Relaxed structures: RbY2InS4

Biaxial strain was applied to RbY2InS4 in the (11-20) plane. Positive strain is tensile. The atoms and the rest of the lattice relaxed, so that the only stress is the imposed one.

RbY2InS4 (P-6m2), relaxed in r2SCAN (our DFT code):
{"group": "P-6m2", "cell": {"a": 4.021, "c": 15.167}, "sites": [["In", "1d", "1/3", "2/3", 0.5], ["Rb", "1a", 0, 0, 0], ["S", "2g", 0, 0, 0.3525], ["S", "2h", "1/3", "2/3", 0.1557], ["Y", "2i", "2/3", "1/3", 0.254]]}

RbY2InS4 (P-6m2), relaxed in optB88-vdW (VASP):
{"group": "P-6m2", "cell": {"a": 4.013, "c": 15.13}, "sites": [["In", "1d", "1/3", "2/3", 0.5], ["Rb", "1a", 0, 0, 0], ["S", "2g", 0, 0, 0.3524], ["S", "2h", "1/3", "2/3", 0.1544], ["Y", "2i", "2/3", "1/3", 0.2534]]}

RbY2InS4 (P-6m2), -2% biaxial strain in the (11-20) plane, relaxed in r2SCAN (our DFT code):
{"group": "Amm2", "cell": {"a": 14.864, "b": 4.079, "c": 6.825}, "sites": [["In", "2b", 0.5, 0, 0.3342], ["Rb", "2a", 0, 0, 0.9933], ["S", "4c", 0.1546, 0, 0.3317], ["S", "4c", 0.3538, 0, 0.0037], ["Y", "4c", 0.2541, 0, 0.6675]]}

RbY2InS4 (P-6m2), -2% biaxial strain in the (11-20) plane, relaxed in PBEsol (our DFT code):
{"group": "Amm2", "cell": {"a": 14.646, "b": 4.025, "c": 6.729}, "sites": [["In", "2b", 0.5, 0, 0.3368], ["Rb", "2a", 0, 0, 0.9925], ["S", "4c", 0.1542, 0, 0.3309], ["S", "4c", 0.3559, 0, 0.0038], ["Y", "4c", 0.2547, 0, 0.6673]]}

RbY2InS4 (P-6m2), -2% biaxial strain in the (11-20) plane, relaxed in optB88-vdW (VASP):
{"group": "Amm2", "cell": {"a": 14.827, "b": 4.073, "c": 6.811}, "sites": [["In", "2b", 0.5, 0, 0.3377], ["Rb", "2a", 0, 0, 0.9923], ["S", "4c", 0.1535, 0, 0.3311], ["S", "4c", 0.3537, 0, 0.0035], ["Y", "4c", 0.2536, 0, 0.6671]]}

RbY2InS4 (P-6m2), -1% biaxial strain in the (11-20) plane, relaxed in r2SCAN (our DFT code):
{"group": "Amm2", "cell": {"a": 15.015, "b": 4.048, "c": 6.895}, "sites": [["In", "2b", 0.5, 0, 0.3334], ["Rb", "2a", 0, 0, 0.997], ["S", "4c", 0.1551, 0, 0.3326], ["S", "4c", 0.3532, 0, 0.0018], ["Y", "4c", 0.2541, 0, 0.6671]]}

RbY2InS4 (P-6m2), -1% biaxial strain in the (11-20) plane, relaxed in PBEsol (our DFT code):
{"group": "Amm2", "cell": {"a": 14.796, "b": 3.993, "c": 6.798}, "sites": [["In", "2b", 0.5, 0, 0.3346], ["Rb", "2a", 0, 0, 0.9966], ["S", "4c", 0.1547, 0, 0.3323], ["S", "4c", 0.3552, 0, 0.0018], ["Y", "4c", 0.2547, 0, 0.667]]}

RbY2InS4 (P-6m2), -1% biaxial strain in the (11-20) plane, relaxed in optB88-vdW (VASP):
{"group": "Amm2", "cell": {"a": 14.979, "b": 4.041, "c": 6.881}, "sites": [["In", "2b", 0.5, 0, 0.3351], ["Rb", "2a", 0, 0, 0.9964], ["S", "4c", 0.1539, 0, 0.3323], ["S", "4c", 0.353, 0, 0.0017], ["Y", "4c", 0.2535, 0, 0.6669]]}

RbY2InS4 (P-6m2), +1% biaxial strain in the (11-20) plane, relaxed in r2SCAN (our DFT code):
{"group": "Amm2", "cell": {"a": 15.319, "b": 3.996, "c": 7.034}, "sites": [["In", "2b", 0.5, 0, 0.665], ["Rb", "2a", 0, 0, 0.9977], ["S", "4c", 0.1562, 0, 0.6663], ["S", "4c", 0.3518, 0, 0.0017], ["Y", "4c", 0.254, 0, 0.3339]]}

RbY2InS4 (P-6m2), +1% biaxial strain in the (11-20) plane, relaxed in PBEsol (our DFT code):
{"group": "Amm2", "cell": {"a": 15.095, "b": 3.939, "c": 6.935}, "sites": [["In", "2b", 0.5, 0, 0.6668], ["Rb", "2a", 0, 0, 0.9972], ["S", "4c", 0.1559, 0, 0.6659], ["S", "4c", 0.354, 0, 0.0017], ["Y", "4c", 0.2548, 0, 0.3337]]}

RbY2InS4 (P-6m2), +1% biaxial strain in the (11-20) plane, relaxed in optB88-vdW (VASP):
{"group": "Amm2", "cell": {"a": 15.281, "b": 3.987, "c": 7.02}, "sites": [["In", "2b", 0.5, 0, 0.6674], ["Rb", "2a", 0, 0, 0.997], ["S", "4c", 0.155, 0, 0.6659], ["S", "4c", 0.3517, 0, 0.0016], ["Y", "4c", 0.2534, 0, 0.3337]]}

RbY2InS4 (P-6m2), +2% biaxial strain in the (11-20) plane, relaxed in r2SCAN (our DFT code):
{"group": "Amm2", "cell": {"a": 15.47, "b": 3.974, "c": 7.104}, "sites": [["In", "2b", 0.5, 0, 0.6618], ["Rb", "2a", 0, 0, 0.996], ["S", "4c", 0.1568, 0, 0.6663], ["S", "4c", 0.351, 0, 0.0035], ["Y", "4c", 0.254, 0, 0.3347]]}

RbY2InS4 (P-6m2), +2% biaxial strain in the (11-20) plane, relaxed in PBEsol (our DFT code):
{"group": "Amm2", "cell": {"a": 15.244, "b": 3.916, "c": 7.004}, "sites": [["In", "2b", 0.5, 0, 0.6656], ["Rb", "2a", 0, 0, 0.9952], ["S", "4c", 0.1565, 0, 0.6654], ["S", "4c", 0.3533, 0, 0.0033], ["Y", "4c", 0.2548, 0, 0.3342]]}

RbY2InS4 (P-6m2), +2% biaxial strain in the (11-20) plane, relaxed in optB88-vdW (VASP):
{"group": "Amm2", "cell": {"a": 15.433, "b": 3.964, "c": 7.089}, "sites": [["In", "2b", 0.5, 0, 0.6667], ["Rb", "2a", 0, 0, 0.9948], ["S", "4c", 0.1555, 0, 0.6655], ["S", "4c", 0.351, 0, 0.003], ["Y", "4c", 0.2534, 0, 0.3341]]}

RbY2InS4 (P-6m2), +2% biaxial strain in the (11-20) plane, other dimensions held, relaxed in r2SCAN (our DFT code):
{"group": "Amm2", "cell": {"a": 15.47, "b": 4.021, "c": 7.104}, "sites": [["In", "2b", 0.5, 0, 0.6624], ["Rb", "2a", 0, 0, 0.9978], ["S", "4c", 0.1573, 0, 0.6667], ["S", "4c", 0.3506, 0, 0.0023], ["Y", "4c", 0.254, 0, 0.3343]]}

RbY2InS4 (P-6m2), +2% biaxial strain in the (11-20) plane, other dimensions held, relaxed in PBEsol (our DFT code):
{"group": "Amm2", "cell": {"a": 15.244, "b": 3.964, "c": 7.004}, "sites": [["In", "2b", 0.5, 0, 0.6654], ["Rb", "2a", 0, 0, 0.9972], ["S", "4c", 0.1571, 0, 0.666], ["S", "4c", 0.3528, 0, 0.0021], ["Y", "4c", 0.2549, 0, 0.334]]}

RbY2InS4 (P-6m2), +2% biaxial strain in the (11-20) plane, other dimensions held, relaxed in optB88-vdW (VASP):
{"group": "Amm2", "cell": {"a": 15.433, "b": 4.013, "c": 7.089}, "sites": [["In", "2b", 0.5, 0, 0.6662], ["Rb", "2a", 0, 0, 0.9969], ["S", "4c", 0.156, 0, 0.666], ["S", "4c", 0.3505, 0, 0.0019], ["Y", "4c", 0.2534, 0, 0.3338]]}
